Relaxed structures: GaAl3B2N6

Hydrostatic pressure was applied to GaAl3B2N6. The atoms and the lattice relaxed at each pressure.

GaAl3B2N6 (P3m1), unstable to distortion according to a learned potential, relaxed in r2SCAN (VASP):
{"group": "P3m1", "cell": {"a": 2.958, "c": 14.443}, "sites": [["Al", "1a", 0, 0, 0.1558], ["Al", "1a", 0, 0, 0.5092], ["Al", "1c", "2/3", "1/3", 0.3325], ["B", "1c", "2/3", "1/3", 0.0052], ["B", "1c", "2/3", "1/3", 0.6766], ["Ga", "1a", 0, 0, 0.8343], ["N", "1a", 0, 0, 0.2847], ["N", "1a", 0, 0, 0.6398], ["N", "1a", 0, 0, 0.969], ["N", "1c", "2/3", "1/3", 0.11], ["N", "1c", "2/3", "1/3", 0.4615], ["N", "1c", "2/3", "1/3", 0.7814]]}

GaAl3B2N6 (P3m1), unstable to distortion according to a learned potential, relaxed in PBEsol (VASP):
{"group": "P3m1", "cell": {"a": 2.954, "c": 14.478}, "sites": [["Al", "1a", 0, 0, 0.1555], ["Al", "1a", 0, 0, 0.51], ["Al", "1c", "2/3", "1/3", 0.3328], ["B", "1c", "2/3", "1/3", 0.0042], ["B", "1c", "2/3", "1/3", 0.6768], ["Ga", "1a", 0, 0, 0.8345], ["N", "1a", 0, 0, 0.2844], ["N", "1a", 0, 0, 0.6408], ["N", "1a", 0, 0, 0.9687], ["N", "1c", "2/3", "1/3", 0.1088], ["N", "1c", "2/3", "1/3", 0.4618], ["N", "1c", "2/3", "1/3", 0.7815]]}

GaAl3B2N6 (P3m1), at 2.5 GPa, relaxed in r2SCAN (VASP):
{"group": "P3m1", "cell": {"a": 2.947, "c": 14.402}, "sites": [["Al", "1a", 0, 0, 0.1559], ["Al", "1a", 0, 0, 0.5092], ["Al", "1c", "2/3", "1/3", 0.3326], ["B", "1c", "2/3", "1/3", 0.0051], ["B", "1c", "2/3", "1/3", 0.6764], ["Ga", "1a", 0, 0, 0.8344], ["N", "1a", 0, 0, 0.2848], ["N", "1a", 0, 0, 0.6398], ["N", "1a", 0, 0, 0.969], ["N", "1c", "2/3", "1/3", 0.11], ["N", "1c", "2/3", "1/3", 0.4615], ["N", "1c", "2/3", "1/3", 0.7813]]}

GaAl3B2N6 (P3m1), at 2.5 GPa, relaxed in PBEsol (VASP):
{"group": "P3m1", "cell": {"a": 2.942, "c": 14.437}, "sites": [["Al", "1a", 0, 0, 0.1557], ["Al", "1a", 0, 0, 0.5101], ["Al", "1c", "2/3", "1/3", 0.3329], ["B", "1c", "2/3", "1/3", 0.0041], ["B", "1c", "2/3", "1/3", 0.6766], ["Ga", "1a", 0, 0, 0.8346], ["N", "1a", 0, 0, 0.2844], ["N", "1a", 0, 0, 0.6408], ["N", "1a", 0, 0, 0.9687], ["N", "1c", "2/3", "1/3", 0.1088], ["N", "1c", "2/3", "1/3", 0.4617], ["N", "1c", "2/3", "1/3", 0.7814]]}

GaAl3B2N6 (P3m1), at 5 GPa, relaxed in r2SCAN (VASP):
{"group": "P3m1", "cell": {"a": 2.936, "c": 14.364}, "sites": [["Al", "1a", 0, 0, 0.156], ["Al", "1a", 0, 0, 0.5093], ["Al", "1c", "2/3", "1/3", 0.3327], ["B", "1c", "2/3", "1/3", 0.005], ["B", "1c", "2/3", "1/3", 0.6762], ["Ga", "1a", 0, 0, 0.8346], ["N", "1a", 0, 0, 0.2848], ["N", "1a", 0, 0, 0.6398], ["N", "1a", 0, 0, 0.969], ["N", "1c", "2/3", "1/3", 0.11], ["N", "1c", "2/3", "1/3", 0.4614], ["N", "1c", "2/3", "1/3", 0.7812]]}

GaAl3B2N6 (P3m1), at 5 GPa, relaxed in PBEsol (VASP):
{"group": "P3m1", "cell": {"a": 2.931, "c": 14.398}, "sites": [["Al", "1a", 0, 0, 0.1558], ["Al", "1a", 0, 0, 0.5102], ["Al", "1c", "2/3", "1/3", 0.333], ["B", "1c", "2/3", "1/3", 0.004], ["B", "1c", "2/3", "1/3", 0.6765], ["Ga", "1a", 0, 0, 0.8348], ["N", "1a", 0, 0, 0.2844], ["N", "1a", 0, 0, 0.6408], ["N", "1a", 0, 0, 0.9687], ["N", "1c", "2/3", "1/3", 0.1088], ["N", "1c", "2/3", "1/3", 0.4617], ["N", "1c", "2/3", "1/3", 0.7814]]}

GaAl3B2N6 (P3m1), at 10 GPa, relaxed in r2SCAN (VASP):
{"group": "P3m1", "cell": {"a": 2.916, "c": 14.292}, "sites": [["Al", "1a", 0, 0, 0.1562], ["Al", "1a", 0, 0, 0.5094], ["Al", "1c", "2/3", "1/3", 0.3328], ["B", "1c", "2/3", "1/3", 0.0048], ["B", "1c", "2/3", "1/3", 0.6759], ["Ga", "1a", 0, 0, 0.8348], ["N", "1a", 0, 0, 0.2848], ["N", "1a", 0, 0, 0.6398], ["N", "1a", 0, 0, 0.9691], ["N", "1c", "2/3", "1/3", 0.1099], ["N", "1c", "2/3", "1/3", 0.4614], ["N", "1c", "2/3", "1/3", 0.7811]]}

GaAl3B2N6 (P3m1), at 10 GPa, relaxed in PBEsol (VASP):
{"group": "P3m1", "cell": {"a": 2.91, "c": 14.324}, "sites": [["Al", "1a", 0, 0, 0.156], ["Al", "1a", 0, 0, 0.5103], ["Al", "1c", "2/3", "1/3", 0.3332], ["B", "1c", "2/3", "1/3", 0.0038], ["B", "1c", "2/3", "1/3", 0.6762], ["Ga", "1a", 0, 0, 0.835], ["N", "1a", 0, 0, 0.2844], ["N", "1a", 0, 0, 0.6408], ["N", "1a", 0, 0, 0.9687], ["N", "1c", "2/3", "1/3", 0.1087], ["N", "1c", "2/3", "1/3", 0.4617], ["N", "1c", "2/3", "1/3", 0.7812]]}
